Relaxed structures: HgZnSe2

A uniaxial stress strained HgZnSe2 along [11-20]. Positive strain is tensile. Indices refer to the conventional cell of the ordered crystal (R3m). On the cubic axes of the simpler crystal in which Zn and Hg aren't told apart, [11-20] is of the type <110>. The atoms and the rest of the lattice relaxed, so that the only stress is the imposed one.

HgZnSe2 (Cm), relaxed in HSE06 (VASP):
{"group": "Cm", "cell": {"a": 7.263, "b": 4.194, "c": 7.304, "beta": 109.36}, "sites": [["Hg", "2a", 0.0126, 0.5, 0.4907], ["Se", "2a", 0.1284, 0, 0.3381], ["Se", "2a", 0.1404, 0.5, 0.8749], ["Zn", "2a", 0.0091, 0, 0.9812]]}

HgZnSe2 (Cm), relaxed in r2SCAN (VASP):
{"group": "Cm", "cell": {"a": 7.231, "b": 4.175, "c": 7.307, "beta": 109.25}, "sites": [["Hg", "2a", 0.0132, 0.5, 0.4929], ["Se", "2a", 0.1272, 0, 0.3348], ["Se", "2a", 0.1409, 0.5, 0.8763], ["Zn", "2a", 0.0091, 0, 0.9809]]}

HgZnSe2 (Cm), relaxed in BEEF-vdW (VASP):
{"group": "Cm", "cell": {"a": 7.39, "b": 4.267, "c": 7.47, "beta": 109.24}, "sites": [["Hg", "2a", 0.0123, 0.5, 0.4924], ["Se", "2a", 0.1265, 0, 0.3345], ["Se", "2a", 0.1415, 0.5, 0.8765], ["Zn", "2a", 0.01, 0, 0.9815]]}

HgZnSe2 (Cm), -1.5% uniaxial strain along [11-20], relaxed in HSE06 (VASP):
4
Lattice="-2.0662 -0.0163 3.6552 4.1312 -0.0007 -0.0007 0.0006 6.9236 -2.4691" pbc="T T T"
Zn 0.001 6.796 -2.351
Hg 2.065 3.404 -1.139
Se 2.066 6.048 -1.122
Se 0 2.331 0.105

HgZnSe2 (Cm), -1.5% uniaxial strain along [11-20], relaxed in PBEsol (VASP) (doubtful: it relaxed to a cell whose proportions differ from the given one's by over 8%):
{"group": "Cm", "cell": {"a": 7.243, "b": 4.093, "c": 7.3, "beta": 109.85}, "sites": [["Hg", "2a", 0.0108, 0.5, 0.4933], ["Se", "2a", 0.1275, 0, 0.3351], ["Se", "2a", 0.1425, 0.5, 0.8757], ["Zn", "2a", 0.0096, 0, 0.9808]]}

HgZnSe2 (Cm), -1.5% uniaxial strain along [11-20], relaxed in r2SCAN (VASP):
4
Lattice="-2.0572 -0.0162 3.6396 4.1121 -0.0014 -0.0013 -0.0002 6.9317 -2.4589" pbc="T T T"
Zn -0.004 6.803 -2.333
Hg 2.059 3.423 -1.145
Se 2.053 6.064 -1.11
Se 0.002 2.309 0.098

HgZnSe2 (Cm), -1.5% uniaxial strain along [11-20], relaxed in BEEF-vdW (VASP):
4
Lattice="-2.1015 -0.0171 3.7196 4.2027 -0.0007 -0.0002 0.0004 7.0847 -2.5135" pbc="T T T"
Zn 0.001 6.956 -2.393
Hg 2.101 3.495 -1.158
Se 2.102 6.201 -1.144
Se 0 2.36 0.107

HgZnSe2 (Cm), -0.75% uniaxial strain along [11-20], relaxed in HSE06 (VASP):
4
Lattice="-2.0819 -0.0082 3.6438 4.1627 -0.0008 -0.0007 0.0005 6.9078 -2.4462" pbc="T T T"
Zn 0 6.779 -2.328
Hg 2.082 3.392 -1.121
Se 2.081 6.039 -1.109
Se 0.001 2.331 0.107

HgZnSe2 (Cm), -0.75% uniaxial strain along [11-20], relaxed in PBEsol (VASP) (doubtful: it relaxed to a cell whose proportions differ from the given one's by over 8%):
{"group": "Cm", "cell": {"a": 7.219, "b": 4.124, "c": 7.276, "beta": 109.58}, "sites": [["Hg", "2a", 0.0119, 0.5, 0.4928], ["Se", "2a", 0.1276, 0, 0.3356], ["Se", "2a", 0.1417, 0.5, 0.876], ["Zn", "2a", 0.0093, 0, 0.9806]]}

HgZnSe2 (Cm), -0.75% uniaxial strain along [11-20], relaxed in r2SCAN (VASP):
4
Lattice="-2.0728 -0.0079 3.6275 4.1434 -0.0015 -0.0013 -0.0003 6.9153 -2.435" pbc="T T T"
Zn -0.002 6.785 -2.317
Hg 2.073 3.412 -1.118
Se 2.07 6.054 -1.103
Se 0.001 2.309 0.105

HgZnSe2 (Cm), -0.75% uniaxial strain along [11-20], relaxed in BEEF-vdW (VASP):
4
Lattice="-2.1175 -0.0088 3.7076 4.2347 -0.0005 -0.0001 0.0007 7.0687 -2.4898" pbc="T T T"
Zn 0.001 6.939 -2.376
Hg 2.117 3.484 -1.134
Se 2.118 6.191 -1.134
Se 0 2.359 0.113

HgZnSe2 (Cm), +0.75% uniaxial strain along [11-20], relaxed in HSE06 (VASP):
{"group": "Cm", "cell": {"a": 7.24, "b": 4.226, "c": 7.281, "beta": 109.09}, "sites": [["Hg", "2a", 0.4866, 0, 0.5098], ["Se", "2a", 0.3601, 0, 0.1248], ["Se", "2a", 0.3719, 0.5, 0.6615], ["Zn", "2a", 0.491, 0.5, 0.019]]}

HgZnSe2 (Cm), +0.75% uniaxial strain along [11-20], relaxed in PBEsol (VASP) (doubtful: it relaxed to a cell whose proportions differ from the given one's by over 8%):
{"group": "Cm", "cell": {"a": 7.169, "b": 4.186, "c": 7.227, "beta": 109.01}, "sites": [["Hg", "2a", 0.4861, 0, 0.5083], ["Se", "2a", 0.3596, 0, 0.1233], ["Se", "2a", 0.3726, 0.5, 0.6636], ["Zn", "2a", 0.4912, 0.5, 0.0199]]}

HgZnSe2 (Cm), +0.75% uniaxial strain along [11-20], relaxed in r2SCAN (VASP):
{"group": "Cm", "cell": {"a": 7.206, "b": 4.206, "c": 7.283, "beta": 108.99}, "sites": [["Hg", "2a", 0.0142, 0.5, 0.4924], ["Se", "2a", 0.127, 0, 0.3352], ["Se", "2a", 0.1403, 0.5, 0.8766], ["Zn", "2a", 0.0089, 0, 0.9807]]}

HgZnSe2 (Cm), +0.75% uniaxial strain along [11-20], relaxed in BEEF-vdW (VASP):
{"group": "Cm", "cell": {"a": 7.364, "b": 4.299, "c": 7.447, "beta": 108.98}, "sites": [["Hg", "2a", 0.0158, 0.5, 0.4919], ["Se", "2a", 0.1282, 0, 0.3349], ["Se", "2a", 0.139, 0.5, 0.8767], ["Zn", "2a", 0.0073, 0, 0.9814]]}

HgZnSe2 (Cm), +1.5% uniaxial strain along [11-20], relaxed in HSE06 (VASP):
{"group": "Cm", "cell": {"a": 7.217, "b": 4.257, "c": 7.258, "beta": 108.82}, "sites": [["Hg", "2a", 0.4858, 0, 0.5104], ["Se", "2a", 0.3606, 0, 0.1245], ["Se", "2a", 0.3721, 0.5, 0.6611], ["Zn", "2a", 0.4911, 0.5, 0.0192]]}

HgZnSe2 (Cm), +1.5% uniaxial strain along [11-20], relaxed in PBEsol (VASP) (doubtful: it relaxed to a cell whose proportions differ from the given one's by over 8%):
{"group": "Cm", "cell": {"a": 7.145, "b": 4.217, "c": 7.202, "beta": 108.72}, "sites": [["Hg", "2a", 0.4852, 0, 0.5089], ["Se", "2a", 0.3603, 0, 0.123], ["Se", "2a", 0.3727, 0.5, 0.6631], ["Zn", "2a", 0.4915, 0.5, 0.0201]]}

HgZnSe2 (Cm), +1.5% uniaxial strain along [11-20], relaxed in r2SCAN (VASP):
{"group": "Cm", "cell": {"a": 7.181, "b": 4.237, "c": 7.258, "beta": 108.69}, "sites": [["Hg", "2a", 0.0153, 0.5, 0.4919], ["Se", "2a", 0.1269, 0, 0.3356], ["Se", "2a", 0.1396, 0.5, 0.877], ["Zn", "2a", 0.0086, 0, 0.9804]]}

HgZnSe2 (Cm), +1.5% uniaxial strain along [11-20], relaxed in BEEF-vdW (VASP):
{"group": "Cm", "cell": {"a": 7.34, "b": 4.331, "c": 7.423, "beta": 108.69}, "sites": [["Hg", "2a", 0.017, 0.5, 0.4914], ["Se", "2a", 0.1283, 0, 0.3352], ["Se", "2a", 0.1383, 0.5, 0.877], ["Zn", "2a", 0.0067, 0, 0.9812]]}

HgZnSe2 (Cm), +1.5% uniaxial strain along [11-20], other dimensions held, relaxed in HSE06 (VASP):
{"group": "Cm", "cell": {"a": 7.265, "b": 4.257, "c": 7.303, "beta": 109.37}, "sites": [["Hg", "2a", 0.014, 0.5, 0.4894], ["Se", "2a", 0.128, 0, 0.3392], ["Se", "2a", 0.1394, 0.5, 0.8753], ["Zn", "2a", 0.009, 0, 0.9811]]}

HgZnSe2 (Cm), +1.5% uniaxial strain along [11-20], other dimensions held, relaxed in PBEsol (VASP):
4
Lattice="-2.1084 0.0004 3.5979 4.2174 -0.0009 0.0003 -0.0002 6.8414 -2.3995" pbc="T T T"
Zn 0 6.706 -2.289
Hg 2.109 3.357 -1.073
Se 2.108 5.998 -1.098
Se 0 2.307 0.107

HgZnSe2 (Cm), +1.5% uniaxial strain along [11-20], other dimensions held, relaxed in r2SCAN (VASP):
{"group": "Cm", "cell": {"a": 7.231, "b": 4.237, "c": 7.306, "beta": 109.27}, "sites": [["Hg", "2a", 0.0151, 0.5, 0.4915], ["Se", "2a", 0.1271, 0, 0.3359], ["Se", "2a", 0.1395, 0.5, 0.8767], ["Zn", "2a", 0.0086, 0, 0.9808]]}

HgZnSe2 (Cm), +1.5% uniaxial strain along [11-20], other dimensions held, relaxed in BEEF-vdW (VASP):
{"group": "Cm", "cell": {"a": 7.391, "b": 4.331, "c": 7.471, "beta": 109.26}, "sites": [["Hg", "2a", 0.0166, 0.5, 0.4911], ["Se", "2a", 0.1282, 0, 0.3354], ["Se", "2a", 0.1385, 0.5, 0.8768], ["Zn", "2a", 0.0071, 0, 0.9816]]}
